Computed properties of V2PdAu5 (I4/mmm)

V2PdAu5 was built from VPd3 (Pm-3m) by replacing 83.3% of the Pd by Au in an ordered pattern.

Method
Structure relaxed by r2SCAN in our DFT code. Also run on that structure: the hybrid HSE06 (our DFT code). Relaxed separately: PBEsol (our DFT code) and the machine-learned potential SevenNet-0.

Computing times, on virtual CPUs of a shared AMD EPYC server
Method | k-points | One run
r2SCAN (our DFT code) | 9×9×9 | 2.9 min on 1 CPU
r2SCAN (GPAW) | 9×9×9 | not given
PBEsol (our DFT code) | 9×9×9 | 94 s on 1 CPU
r2SCAN (our DFT code, second run) | 9×9×9 | 2.4 min on 1 CPU
HSE06 (our DFT code) | 7×7×7 | 61 s on 16 CPUs
HSEsol (our DFT code) | 7×7×7 | 74 s on 16 CPUs
SevenNet-0 | n/a | under 1 s on 1 CPU
PBEsol+DMFT (w2dynamics) | 8×8×8 | not given
One run is the wall time to compute the 8-atom cell from scratch, at fixed geometry with those k-points, plus any analysis of its bands, orbitals and charges, which differs between methods. DMFT's k-points and times are for primitive cells, which can have fewer atoms, and one run covers its bands and all the iterations of its loop.

HSE06 tends to make a metal's bands too wide and its moments too large, so a GGA is often nearer to measurement. The density of states is a broadened average over interpolated bands, and can be 20% or more from the value at the Fermi level itself. Bulk V2PdAu5 was computed with parallel spins. At its relaxed geometry under PBEsol, the lower of two antiparallel starts ends within 15 meV per magnetic atom, so the true order is left open.

Properties
Property | r2SCAN | HSE06 | PBEsol | SevenNet-0
Formation energy (eV/atom) | −0.052 | n/a | 0.045 | −0.003
Spin moment per atom (μB) | 0.83 | 0.79 | 0.82 | n/a
Volume per atom (Å³) | 16.70 | n/a | 16.15 | 16.92
Bulk modulus (GPa) | n/a | n/a | n/a | 123
Density of states within 0.4 eV of E_F (states/eV per atom) | 0.75 | 0.37 | 1.05 | n/a

It has no band gap in r2SCAN. It has none in HSE06 or HSEsol either. Dynamical mean-field theory (PBEsol+DMFT in w2dynamics; U = 5.1 eV and J = 0.7 eV on Pd d; U = 4.9 eV and J = 0.64 eV on V d) describes the paramagnet at 600 K. Such results depend on U and J. The paramagnet is a metal whose carriers scatter strongly off the large moments of V, so no mass enhancement is given. It has unscreened d moments of up to 3.2 μB.

Stability
At 0 K, PBEsol finds no imaginary vibration at the zone centre, though SevenNet-0 finds a vibration that is very soft or unstable.

Structure
The crystal is tetragonal (I4/mmm). Its primitive cell in POSCAR format:
V2PdAu5
1.0
4.1395 0 4.1395
0 3.8973 4.1395
-4.1395 0 4.1395
V Au Pd
2 5 1
Direct
0 0 0
0.5 0 0.5
0 0.5 0
0.5 0.5 0.5
0 0 0.5
0 0.5 0.5
0.5 0.5 0
0.5 0 0